Al2InGaS6 (P-6m2)

Al2InGaS6 was built from Sc2InGaO6 (P-6m2; itself made from ScGaO3 by substitution) by replacing O by S, then replacing Sc by Al.

Method
We optimised the atoms and lattice with plane-wave r2SCAN in VASP, keeping the symmetry. We then ran the hybrid HSE06 (VASP) on the result. For comparison we relaxed it with PBEsol (GPAW).

Computing times, on virtual CPUs of a shared server
Method | k-points | One run
r2SCAN (VASP) | 7×7×2 | not given
r2SCAN (GPAW) | 7×7×2 | 2.3 min on 4 CPUs
PBEsol (GPAW) | 7×7×2 | 2.6 min on 2 CPUs
HSE06 (VASP) | 4×4×1 | not given
One run is the wall time to compute the 10-atom cell from scratch, at fixed geometry with those k-points, plus any analysis of its bands, orbitals and charges, which differs between methods.

A machine-learned potential finds that this structure, once disturbed, distorts and gains at least 237 meV per atom. The formation energy's elemental references include the S8 molecule.

Properties
Band gap (eV): r2SCAN gives 0.71, HSE06 gives 1.25, PBEsol gives 0.27
Formation energy (eV/atom): r2SCAN gives −0.705, PBEsol gives −0.599
Volume per atom (Å³): r2SCAN gives 20.54, PBEsol gives 20.44
Harmonic-mean electron mass (m_e): r2SCAN gives 0.146

In r2SCAN the gap is direct; the valence edge is mainly S p; the conduction edge is mainly Ga s, S s and In s. mBJ in the program VASP has no result, as it failed a test of convergence.

Stability
At 0 K, the machine-learned potential MACE-MPA-0 finds it unstable, with imaginary vibration at the zone centre (down to 177i cm⁻¹).

Structure
data_Al2InGaS6
_symmetry_space_group_name_H-M 'P-6m2'
_symmetry_Int_Tables_number 187
_cell_length_a 3.932
_cell_length_b 3.932
_cell_length_c 15.347
_cell_angle_alpha 90
_cell_angle_beta 90
_cell_angle_gamma 120
loop_
_atom_site_label
_atom_site_fract_x
_atom_site_fract_y
_atom_site_fract_z
S1 0.6667 0.3333 0.3339
S2 0 0 0.5
S3 0 0 0
S4 0.3333 0.6667 0.1789
Al1 0 0 0.2568
Ga1 0.6667 0.3333 0.5
In1 0.3333 0.6667 0